Computed properties of AlVGe (P4/nmm)

AlVGe was modelled from MgVGe (P4/nmm) by replacing Mg by Al.

Method
Our DFT code relaxed the cell in r2SCAN, with our DFT code's soft PAW datasets, plane waves to 500 eV, Gaussian smearing of 0.1 eV. A copy was also relaxed with the hybrid HSE06 (our DFT code).

Computing times, on virtual CPUs of a shared AMD EPYC server
Method | k-points | One run
r2SCAN (our DFT code) | 11×11×6 | 37 s on 1 CPU
r2SCAN+D3(BJ)-ATM (our DFT code) | 11×11×6 | 24 s on 1 CPU
HSE06 (our DFT code) | 9×9×5 | 39 s on 4 CPUs
PBEsol+DMFT (w2dynamics) | 12×12×8 | not given
One run is the wall time to compute the 6-atom cell from scratch, at fixed geometry with those k-points, plus any analysis of its bands, orbitals and charges, which differs between methods. DMFT's k-points and times are for primitive cells, which can have fewer atoms, and one run covers its bands and all the iterations of its loop.

The plasma energy is the unscreened one, from the bands' slopes on the Fermi surface, which was sampled on a fine grid of its own, and not on the k-mesh. It is not the plasmon's energy, which is shifted by transitions between bands. Among metals that have been measured, Drude fits to optical data mostly come within 10% of such values for simple and noble metals. They are up to about 40% lower for transition metals and their compounds, and lower still for strongly correlated ones. The mean over directions is a root mean square, and can be far from the value in any one direction: here the values in the basal plane and along c differ by a factor of up to 1.7. The product ρλ of resistivity and mean free path follows from the Fermi surface alone, which was sampled on a fine grid of its own, and not on the k-mesh. It assumes one mean free path λ for all electrons, and gives neither ρ nor λ by itself. The smaller it is, the less resistivity a thin film's or wire's surfaces add. As a guide to real films it is rough: among metals that have been measured, fits to resistivity against thickness match it for some, and are larger for most, at times tenfold. The mean over directions is a harmonic one, and can be far from the value in any one direction: here the values in the basal plane and along c differ by a factor of up to 2.7. HSE06 tends to make a metal's bands too wide and its moments too large, so a GGA is often nearer to measurement.

Structure
The crystal is tetragonal (P4/nmm). Its primitive cell in JSON:
{"lattice_angstrom": [[3.8544, 0.0, 0.0], [0.0, 3.8544, 0.0], [0.0, 0.0, 6.2016]], "species": ["Al", "Al", "V", "V", "Ge", "Ge"], "fractional": [[0.5, 0.0, 0.3089], [0.0, 0.5, 0.6911], [0.0, 0.0, 0.0], [0.5, 0.5, 0.0], [0.5, 0.0, 0.7152], [0.0, 0.5, 0.2848]]}

Properties
Property | r2SCAN | HSE06
Formation energy (eV/atom) | −0.280 | −0.362
Volume per atom (Å³) | 15.36 | 15.28
Drude plasma energy (mean over directions), in eV | 2.74 | n/a
Resistivity times mean free path, ρλ (mean over directions), in 10⁻¹⁶ Ω m² | 19.6 | n/a

It has no band gap in r2SCAN, and the states at the Fermi level are mainly V d. It has none in HSE06 either. Local-orbital BLYP in the program SIESTA disagrees on the volume per atom, giving 16.57 Å³. Dynamical mean-field theory (PBEsol+DMFT in w2dynamics; U = 4.9 eV and J = 0.64 eV on V d) describes the paramagnet at 600 K. Such results depend on U and J. The paramagnet is a Fermi liquid. It has a mass enhancement of 1.3 and no large unscreened d moment.

Stability
At 0 K, PBEsol in our DFT code finds an imaginary vibration in a supercell of 192 atoms, which may only come from too few k-points, though PBEsol in the program VASP finds no imaginary vibration at the zone centre.